Computed properties of Li2AgSbS4 (I-42m)

This crystal was derived from Li2AgAsS4 (I-42m) by replacing As by Sb.

Method
r2SCAN: meta-GGA DFT (our DFT code), gave the structure
HSE06: hybrid DFT (VASP), at the r2SCAN geometry
PBEsol: plane-wave DFT (our DFT code), relaxed for itself

Computing times, on virtual CPUs of a shared AMD EPYC server
Method | k-points | One run
r2SCAN (our DFT code) | 6×6×6 | 58 s on 1 CPU
PBEsol (our DFT code) | 6×6×6 | 45 s on 1 CPU
DD-RSH-CAM (VASP) | 4×4×4 | not given
HSE06 (VASP) | 3×3×3 | not given
RPA@r2SCAN (VASP) | n/a | not given
One run is the wall time to compute the 8-atom cell from scratch, at fixed geometry with those k-points, plus any analysis of its bands, orbitals and charges, which differs between methods. One run of DD-RSH-CAM (VASP) leaves out the run for its permittivity. Semilocal runs correct the energies, forces and stresses of HSE06 (VASP) for a coarse k-mesh, and a single run's time leaves them out. The RPA's time for a cell covers about twenty starts of its program, on the primitive cell and several k-meshes, which count as one run.

Spin-orbit coupling is left out of the properties listed below, though the crystal holds Sb. The formation energy's elemental references include the S8 molecule. The HSE06 k-mesh is coarse, which can put its gap about 0.05 eV off.

Structure
The crystal is tetragonal (I-42m). Its primitive cell in JSON:
{"lattice_angstrom": [[2.8748, 5.4126, -2.8748], [-2.8748, 5.4126, 2.8748], [2.8748, -5.4126, 2.8748]], "species": ["Li", "Li", "S", "S", "S", "S", "Sb", "Ag"], "fractional": [[0.25, 0.75, 0.5], [0.75, 0.25, 0.5], [0.1375, 0.605, 0.0], [0.395, 0.395, 0.5325], [0.605, 0.1375, 0.0], [0.8625, 0.8625, 0.4675], [0.5, 0.5, 0.0], [0.0, 0.0, 0.0]]}

Li has 4 S at 2.42 Å; Ag has 4 S at 2.58 Å; Sb has 4 S at 2.36 Å.

Properties
Property | r2SCAN | HSE06 | PBEsol
Band gap (eV) | 1.78 | 2.57 | 1.32
Formation energy (eV/atom) | −0.747 | n/a | −0.612
Volume per atom (Å³) | 22.37 | n/a | 21.72
Mean static permittivity | 7.8 | n/a | 8.9
Bulk modulus (GPa) | n/a | n/a | 39
Harmonic-mean electron mass (m_e) | 0.322 | 0.327 | 0.263

In r2SCAN the valence edge is mainly S p and Ag d.

Stability
At 0 K, r2SCAN finds no imaginary vibration at the zone centre. The RPA's numerical error is about 5 meV per atom in a crystal with a clear gap and 15 in one without, or at times three times that, so it doesn't resolve smaller differences. In RPA@r2SCAN (VASP), at the r2SCAN geometry, this crystal's formation energy from the elements is −0.801 eV/atom.